Relaxed structures: La2Pd4Ga3Al

One point defect at a time was put into La2Pd4Ga3Al: Ga vacancy (4-fold site); Pd vacancy (site 3 of 3). The perfect cell has 30 atoms. Its lattice was held, and the atoms relaxed.

La2Pd4Ga3Al (P-4m2), relaxed in r2SCAN:
{"group": "P-4m2", "cell": {"a": 4.41, "c": 10.085}, "sites": [["Al", "1d", 0, 0, 0.5], ["Ga", "1c", 0.5, 0.5, 0.5], ["Ga", "2g", 0, 0.5, 0.1241], ["La", "2g", 0, 0.5, 0.7525], ["Pd", "1a", 0, 0, 0], ["Pd", "1b", 0.5, 0.5, 0], ["Pd", "2g", 0, 0.5, 0.3726]]}

La2Pd4Ga3Al (P-4m2), relaxed in PBEsol:
{"group": "P-4m2", "cell": {"a": 4.364, "c": 10.037}, "sites": [["Al", "1d", 0, 0, 0.5], ["Ga", "1c", 0.5, 0.5, 0.5], ["Ga", "2g", 0, 0.5, 0.1255], ["La", "2g", 0, 0.5, 0.7531], ["Pd", "1a", 0, 0, 0], ["Pd", "1b", 0.5, 0.5, 0], ["Pd", "2g", 0, 0.5, 0.3723]]}

A neutral Ga vacancy (4-fold site) in La2Pd4Ga3Al (P-4m2), 30-atom cell, relaxed in r2SCAN:
{"group": "C222", "cell": {"a": 6.237, "b": 18.71, "c": 10.085}, "sites": [["Al", "2d", 0, 0, 0.5], ["Al", "4h", 0, 0.3292, 0.5], ["Ga", "4h", 0, 0.1652, 0.5], ["Ga", "4k", 0.25, 0.25, 0.1197], ["Ga", "8l", 0.2488, 0.0816, 0.8693], ["La", "4k", 0.25, 0.25, 0.7562], ["La", "8l", 0.2476, 0.4172, 0.2506], ["Pd", "2a", 0, 0, 0], ["Pd", "2b", 0, 0.5, 0], ["Pd", "4g", 0, 0.164, 0], ["Pd", "4g", 0, 0.3367, 0], ["Pd", "4k", 0.25, 0.25, 0.3697], ["Pd", "8l", 0.231, 0.4208, 0.6155]]}

A neutral Ga vacancy (4-fold site) in La2Pd4Ga3Al (P-4m2), 30-atom cell, relaxed in PBEsol:
{"group": "C222", "cell": {"a": 6.171, "b": 18.514, "c": 10.037}, "sites": [["Al", "2d", 0, 0, 0.5], ["Al", "4h", 0, 0.3272, 0.5], ["Ga", "4h", 0, 0.1601, 0.5], ["Ga", "4k", 0.25, 0.25, 0.1183], ["Ga", "8l", 0.2499, 0.0807, 0.8594], ["La", "4k", 0.25, 0.25, 0.759], ["La", "8l", 0.2496, 0.0841, 0.2471], ["Pd", "2a", 0, 0, 0], ["Pd", "2b", 0, 0.5, 0], ["Pd", "4g", 0, 0.1613, 0], ["Pd", "4g", 0, 0.3387, 0], ["Pd", "4k", 0.25, 0.25, 0.3703], ["Pd", "8l", 0.1932, 0.433, 0.5991]]}

A neutral Pd vacancy (site 3 of 3) in La2Pd4Ga3Al (P-4m2), 30-atom cell, relaxed in r2SCAN:
29
Lattice="4.4101 4.4101 0 -8.8201 4.4101 0 0 0 10.0847" pbc="T T T"
Ga -6.591 4.388 1.273
Ga -2.229 4.432 1.273
Ga 2.205 4.41 1.274
La 0 2.205 2.399
La -4.436 6.643 2.518
La 0.026 6.587 2.518
Pd -6.625 4.436 3.788
Pd -2.195 4.384 3.788
Pd 2.205 4.41 3.841
Al 0.016 0.178 5.068
Ga -1.974 2.217 5.115
Ga 1.974 2.193 5.115
Al -0.016 4.232 5.068
Al -4.41 4.41 5.061
Ga -2.205 6.615 5.063
Pd 0.107 6.515 6.226
Pd -4.517 6.715 6.226
La -6.605 4.397 7.579
La -2.215 4.423 7.579
La 2.205 4.41 7.619
Ga -4.413 2.209 8.756
Ga -4.407 6.611 8.756
Ga 0 2.205 8.894
Pd -4.41 4.41 10.043
Pd -2.205 6.615 10.046
Pd -2.234 2.218 10.078
Pd -0.014 4.44 10.077
Pd -6.586 6.602 10.078
Pd -4.396 8.791 10.077

A neutral Pd vacancy (site 3 of 3) in La2Pd4Ga3Al (P-4m2), 30-atom cell, relaxed in PBEsol:
29
Lattice="4.3638 4.3638 0 -8.7276 4.3638 0 0 0 10.0374" pbc="T T T"
Ga -6.527 4.348 1.282
Ga -2.2 4.38 1.282
Ga 2.182 4.364 1.272
La 0 2.182 2.386
La 0.033 6.507 2.495
La -4.397 6.584 2.495
Pd -2.168 4.334 3.776
Pd -6.56 4.394 3.776
Pd 2.182 4.364 3.819
Al -4.364 4.364 5.036
Ga -2.182 6.546 5.04
Al 0.011 0.184 5.068
Ga -1.952 2.189 5.113
Ga 1.952 2.175 5.113
Al -0.011 4.18 5.068
Pd 0.104 6.45 6.206
Pd -4.468 6.641 6.206
La -6.519 4.333 7.553
La -2.209 4.395 7.553
La 2.182 4.364 7.592
Ga 0 2.182 8.725
Ga -4.37 6.55 8.721
Ga 0.006 6.542 8.721
Pd -2.18 2.193 10.014
Pd -8.716 4.364 10.015
Pd -4.364 4.364 10.008
Pd -0.011 4.363 10.015
Pd -6.548 6.535 10.014
Pd -2.182 6.546 10.009
